Relaxed structures: Hf2W2N5

Biaxial strain was applied to Hf2W2N5 in the (001) plane. Positive strain is tensile. Indices refer to the conventional cell of the ordered crystal (C2/m). On the tetragonal axes of the simpler crystal in which Hf and W aren't told apart, (001) is of the type {110}. The atoms and the rest of the lattice relaxed, so that the only stress is the imposed one.

Hf2W2N5 (C2/m), +1.5% biaxial strain in the (001) plane, relaxed in LDA (VASP):
{"group": "C2/m", "cell": {"a": 9.678, "b": 4.295, "c": 6.768, "beta": 134.14}, "sites": [["Hf", "4i", 0.2065, 0, 0.8073], ["N", "2b", 0, 0.5, 0], ["N", "4i", 0.0937, 0, 0.3898], ["N", "4i", 0.1764, 0.5, 0.7736], ["W", "4i", 0.1074, 0.5, 0.3822]]}

Hf2W2N5 (C2/m), +3% biaxial strain in the (001) plane, relaxed in LDA (VASP):
{"group": "C2/m", "cell": {"a": 9.584, "b": 4.358, "c": 6.766, "beta": 133.25}, "sites": [["Hf", "4i", 0.2035, 0, 0.8068], ["N", "2b", 0, 0.5, 0], ["N", "4i", 0.0959, 0, 0.3934], ["N", "4i", 0.1772, 0.5, 0.7739], ["W", "4i", 0.1063, 0.5, 0.3794]]}

Hf2W2N5 (C2/m), +4.5% biaxial strain in the (001) plane, relaxed in LDA (VASP):
{"group": "C2/m", "cell": {"a": 9.498, "b": 4.422, "c": 6.768, "beta": 132.38}, "sites": [["Hf", "4i", 0.2008, 0, 0.8066], ["N", "2b", 0, 0.5, 0], ["N", "4i", 0.0981, 0, 0.3968], ["N", "4i", 0.1776, 0.5, 0.7741], ["W", "4i", 0.1055, 0.5, 0.3769]]}

Hf2W2N5 (C2/m), +4.5% biaxial strain in the (001) plane, other dimensions held, relaxed in LDA (VASP):
{"group": "C2/m", "cell": {"a": 9.785, "b": 4.422, "c": 6.924, "beta": 133.76}, "sites": [["Hf", "4i", 0.2025, 0, 0.8053], ["N", "2b", 0, 0.5, 0], ["N", "4i", 0.0973, 0, 0.3987], ["N", "4i", 0.1743, 0.5, 0.7749], ["W", "4i", 0.106, 0.5, 0.375]]}
